AgBiSTe (R3m)

AgBiSTe was derived from KBiSTe (R3m) by replacing K by Ag.

How was it computed?
HSE06: hybrid DFT (our DFT code), gave the structure
r2SCAN: meta-GGA DFT (our DFT code), relaxed for itself
PET-OMAD-S: machine-learned potential, relaxed for itself
rSCAN: meta-GGA DFT (GPAW), at the HSE06 geometry

Computing times, on virtual CPUs of a shared Intel Xeon server
Method | k-points | One run
HSE06 (our DFT code) | 4×4×4 | 1.8 min on 1 CPU
r2SCAN (our DFT code) | 8×8×8 | 2.9 min on 1 CPU
rSCAN (GPAW) | 8×8×8 | not given
LMBJ (VASP) | 8×8×8 | not given
DD-RSH-CAM (VASP) | 5×5×5 | not given
PET-OMAD-S | n/a | under 1 s on 1 CPU
One run is the wall time to compute the 4-atom cell from scratch, at fixed geometry with those k-points, plus any analysis of its bands, orbitals and charges, which differs between methods. One run of DD-RSH-CAM (VASP) leaves out the run for its permittivity. Semilocal runs correct the energies, forces and stresses of HSE06 (our DFT code) for a coarse k-mesh, and a single run's time leaves them out.

Spin-orbit coupling is left out of the properties listed below, though the crystal holds Bi and Te. The formation energy's elemental references include the S8 molecule. The HSE06 k-mesh is coarse, which can put its gap about 0.05 eV off.

What does the calculation predict?
Band gap (eV): HSE06 gives 1.07, r2SCAN gives 0.70, rSCAN gives 0.71
Formation energy (eV/atom): HSE06 gives −0.212, r2SCAN gives −0.233, PET-OMAD-S gives −0.189
Volume per atom (Å³): HSE06 gives 25.73, r2SCAN gives 25.75, PET-OMAD-S gives 24.48
Bulk modulus (GPa): PET-OMAD-S gives 58
Harmonic-mean hole mass (m_e): r2SCAN gives 0.26
Shear modulus (GPa): PET-OMAD-S gives 25

In HSE06 the gap is indirect. Local-orbital LDA in the program CP2K disagrees on the band gap, giving 0.07 eV. PBEsol in our DFT code disagrees on the band gap, giving 0.25 eV.

What is known of its stability?
At 0 K, HSE06 finds no imaginary vibration at the zone centre.

Where are the atoms?
The crystal is trigonal (R3m). Its primitive cell in extended XYZ format, in Å:
4
Lattice="4.2073 0 0 -2.1036 -3.6436 0 0 2.4291 -6.715" pbc="T T T"
S 2.104 -1.215 -1.369
Ag 0 0 -0.027
Te 0 0 -4.832
Bi 0 -2.429 -2.943

Ag has 3 S at 2.78 and 3 Te at 3.09 Å; Bi has 3 S at 2.89 and 3 Te at 3.08 Å.